Relaxed structures: CaCuBi

One point defect at a time was put into CaCuBi: Ca vacancy; Cu vacancy; Bi vacancy. The perfect cell has 24 atoms. Its lattice was held, and the atoms relaxed.

CaCuBi (Pnma), relaxed in GAM (VASP):
{"group": "Pnma", "cell": {"a": 7.666, "b": 4.899, "c": 8.309}, "sites": [["Bi", "4c", 0.2275, 0.25, 0.5887], ["Ca", "4c", 0.0016, 0.25, 0.2272], ["Cu", "4c", 0.1972, 0.75, 0.4214]]}

CaCuBi (Pnma), relaxed in rev-vdW-DF2 (CP2K):
{"group": "Pnma", "cell": {"a": 7.778, "b": 4.698, "c": 8.06}, "sites": [["Bi", "4c", 0.2215, 0.75, 0.59], ["Ca", "4c", 0.0015, 0.75, 0.2162], ["Cu", "4c", 0.1811, 0.25, 0.4174]]}

A neutral Ca vacancy in CaCuBi (Pnma), 24-atom cell, relaxed in PBEsol (our DFT code):
23
Lattice="-7.602 4.6163 0 7.602 4.6163 0 0 -4.6163 -7.8746" pbc="T T T"
Cu -5.37 1.154 -7.265
Bi -2.148 1.154 -7.16
Cu 2.549 1.154 -7.235
Bi 5.387 1.154 -7.093
Ca -0.009 -1.182 -6.249
Ca -0.009 3.49 -6.249
Ca -3.839 3.4 -5.57
Ca 3.763 3.524 -5.57
Bi 1.65 1.154 -4.673
Bi -5.952 1.154 -4.608
Cu -1.218 1.154 -4.609
Cu -1.216 5.77 -4.539
Cu 1.181 -1.135 -3.307
Cu 1.181 3.443 -3.307
Bi -1.644 3.429 -3.194
Bi 5.958 3.495 -3.194
Ca 3.873 1.154 -2.269
Ca 0.103 5.77 -1.663
Ca -0.014 1.154 -1.629
Bi -5.321 3.428 -0.787
Bi 2.281 3.497 -0.787
Cu -2.509 3.431 -0.633
Cu 5.093 3.493 -0.633

A neutral Ca vacancy in CaCuBi (Pnma), 24-atom cell, relaxed in rev-vdW-DF2 (CP2K):
23
Lattice="-7.778 4.6982 0 7.778 4.6982 0 0 -4.6982 -8.0596" pbc="T T T"
Cu -5.823 1.175 -7.433
Bi -2.033 1.175 -7.379
Cu 2.585 1.175 -7.382
Bi 5.595 1.175 -7.255
Ca 0.033 -1.188 -6.34
Ca 0.033 3.537 -6.34
Ca -3.886 3.432 -5.778
Ca 3.892 3.615 -5.778
Bi -5.929 1.175 -4.659
Cu -1.303 1.175 -4.727
Bi 1.792 1.175 -4.738
Cu -1.194 5.873 -4.635
Cu 1.186 -1.169 -3.371
Cu 1.186 3.518 -3.371
Bi -1.744 3.499 -3.292
Bi 6.034 3.549 -3.292
Ca 3.957 1.175 -2.259
Ca -0.073 1.175 -1.728
Ca 0.132 5.873 -1.74
Bi -5.488 3.505 -0.784
Bi 2.29 3.542 -0.784
Cu -2.582 3.481 -0.661
Cu 5.196 3.566 -0.661

A neutral Cu vacancy in CaCuBi (Pnma), 24-atom cell, relaxed in PBEsol (our DFT code) (doubtful: the result may have an error that comes from the set-up or the analysis):
23
Lattice="-7.602 4.6163 0 7.602 4.6163 0 0 -4.6163 -7.8746" pbc="T T T"
Cu 2.405 1.154 -7.252
Cu -5.089 1.154 -7.232
Bi 5.462 1.154 -7.156
Bi -2.177 1.154 -7.081
Ca -0.038 -1.095 -6.173
Ca -0.038 3.403 -6.173
Ca 3.772 3.437 -5.62
Ca -3.83 3.488 -5.62
Bi -5.979 1.154 -4.661
Bi 1.769 1.154 -4.626
Cu 6.264 1.154 -4.523
Cu 1.212 -1.139 -3.315
Bi -1.632 3.395 -3.256
Cu 1.212 3.447 -3.315
Bi 5.97 3.529 -3.256
Ca -3.768 1.154 -2.258
Ca 3.921 1.154 -2.251
Ca 0.032 1.154 -1.679
Ca -0.048 5.77 -1.659
Cu 5.176 3.421 -0.663
Bi -5.426 3.465 -0.746
Cu -2.426 3.503 -0.663
Bi 2.176 3.459 -0.746

A neutral Cu vacancy in CaCuBi (Pnma), 24-atom cell, relaxed in GAM (VASP) (doubtful: the result may have an error that comes from the set-up or the analysis):
23
Lattice="-7.6659 4.8992 0 7.6659 4.8992 0 0 -4.8992 -8.3086" pbc="T T T"
Cu -5.47 1.225 -7.651
Cu 2.01 1.225 -7.594
Bi 5.664 1.225 -7.487
Bi -2.085 1.225 -7.368
Ca 0.049 -1.235 -6.463
Ca 0.049 3.685 -6.463
Ca 3.752 -1.136 -6.197
Ca 3.752 3.586 -6.197
Bi -5.704 1.225 -4.816
Bi 1.903 1.225 -4.747
Cu -1.027 6.124 -4.624
Cu 1.016 -1.286 -3.576
Bi -1.853 3.56 -3.554
Cu 1.016 3.735 -3.576
Bi 5.813 3.789 -3.554
Ca -3.641 6.124 -2.185
Ca -3.782 1.225 -2.046
Ca -0.029 1.225 -1.878
Ca -0.092 6.124 -1.791
Bi -5.576 3.69 -0.848
Bi 2.09 3.659 -0.848
Cu 5.571 3.604 -0.708
Cu -2.095 3.745 -0.708

A neutral Bi vacancy in CaCuBi (Pnma), 24-atom cell, relaxed in PBEsol (our DFT code) (doubtful: the result may have an error that comes from the set-up or the analysis):
23
Lattice="-7.602 4.6163 0 7.602 4.6163 0 0 -4.6163 -7.8746" pbc="T T T"
Cu -5.667 1.154 -7.235
Cu 2.571 1.154 -7.229
Bi 5.447 1.154 -7.178
Ca -0.057 -1.11 -6.198
Ca -0.057 3.418 -6.198
Ca -3.743 -1.015 -5.689
Ca -3.743 3.323 -5.689
Cu -1.43 1.154 -4.671
Bi 1.688 1.154 -4.679
Bi -5.97 1.154 -4.606
Cu 6.159 1.154 -4.578
Cu 1.325 3.444 -3.275
Cu -6.277 3.481 -3.275
Bi -1.592 3.462 -3.214
Bi 6.01 3.462 -3.214
Ca -3.742 1.154 -2.296
Ca 3.879 1.154 -2.245
Ca 0.024 1.154 -1.707
Ca -0.015 5.77 -1.556
Bi 2.251 3.435 -0.705
Bi -5.351 3.489 -0.705
Cu 5.228 3.367 -0.603
Cu -2.374 3.558 -0.603

A neutral Bi vacancy in CaCuBi (Pnma), 24-atom cell, relaxed in GAM (VASP) (doubtful: the result may have an error that comes from the set-up or the analysis):
23
Lattice="-7.6659 4.8992 0 7.6659 4.8992 0 0 -4.8992 -8.3086" pbc="T T T"
Cu 2.37 1.225 -7.7
Bi 5.654 1.225 -7.704
Cu -6.305 1.225 -7.6
Ca -0.046 -1.123 -6.424
Ca -0.046 3.573 -6.424
Ca 3.889 3.61 -5.997
Ca -3.776 3.739 -5.997
Cu -1.914 1.225 -5.274
Bi -5.865 1.225 -4.877
Bi 1.774 1.225 -4.92
Cu 6.214 1.225 -4.868
Cu -6.059 3.646 -3.45
Bi -1.663 3.655 -3.38
Cu 1.607 3.703 -3.45
Bi 6.003 3.694 -3.38
Ca 3.934 1.225 -2.401
Ca -3.794 1.225 -2.31
Ca 0.067 1.225 -2.029
Ca 0.063 6.124 -1.754
Bi 2.275 3.568 -0.677
Bi -5.391 3.78 -0.677
Cu 5.43 3.237 -0.436
Cu -2.236 4.112 -0.436
